Relaxed structures: ThIrGa

In ThIrGa, every Ga atom was replaced by Al, Zn, Cd or In. Each began in the structure of ThIrGa, and the atoms and the lattice relaxed within its symmetry.

ThIrGa (P-62m), relaxed in r2SCAN:
{"group": "P-62m", "cell": {"a": 7.227, "c": 4.088}, "sites": [["Ga", "3f", 0, 0.7675, 0], ["Ir", "1b", 0, 0, 0.5], ["Ir", "2c", "1/3", "2/3", 0], ["Th", "3g", 0, 0.416, 0.5]]}

ThIrGa (P-62m), relaxed in PBEsol:
{"group": "P-62m", "cell": {"a": 7.142, "c": 4.075}, "sites": [["Ga", "3f", 0, 0.765, 0], ["Ir", "1b", 0, 0, 0.5], ["Ir", "2c", "1/3", "2/3", 0], ["Th", "3g", 0, 0.4157, 0.5]]}

ThIrZn (P-62m), relaxed in PBEsol:
{"group": "P-62m", "cell": {"a": 7.214, "c": 3.967}, "sites": [["Ir", "1b", 0, 0, 0.5], ["Ir", "2c", "1/3", "2/3", 0], ["Th", "3g", 0, 0.4109, 0.5], ["Zn", "3f", 0, 0.7631, 0]]}

ThIrCd (P-62m), relaxed in PBEsol:
{"group": "P-62m", "cell": {"a": 7.491, "c": 4.019}, "sites": [["Cd", "3f", 0, 0.7524, 0], ["Ir", "1b", 0, 0, 0.5], ["Ir", "2c", "1/3", "2/3", 0], ["Th", "3g", 0, 0.408, 0.5]]}

ThIrIn (P-62m), relaxed in PBEsol:
{"group": "P-62m", "cell": {"a": 7.545, "c": 4.03}, "sites": [["In", "3f", 0, 0.7514, 0], ["Ir", "1b", 0, 0, 0.5], ["Ir", "2c", "1/3", "2/3", 0], ["Th", "3g", 0, 0.4119, 0.5]]}

ThIrAl (P-62m), held on the lattice of ThIrGa, relaxed in r2SCAN:
{"group": "P-62m", "cell": {"a": 7.226, "c": 4.089}, "sites": [["Al", "3f", 0, 0.7736, 0], ["Ir", "1b", 0, 0, 0.5], ["Ir", "2c", "1/3", "2/3", 0], ["Th", "3g", 0, 0.4206, 0.5]]}

ThIrAl (P-62m), held on the lattice of ThIrGa, relaxed in PBEsol:
{"group": "P-62m", "cell": {"a": 7.142, "c": 4.074}, "sites": [["Al", "3g", 0, 0.7701, 0.5], ["Ir", "1a", 0, 0, 0], ["Ir", "2d", "1/3", "2/3", 0.5], ["Th", "3f", 0, 0.4194, 0]]}
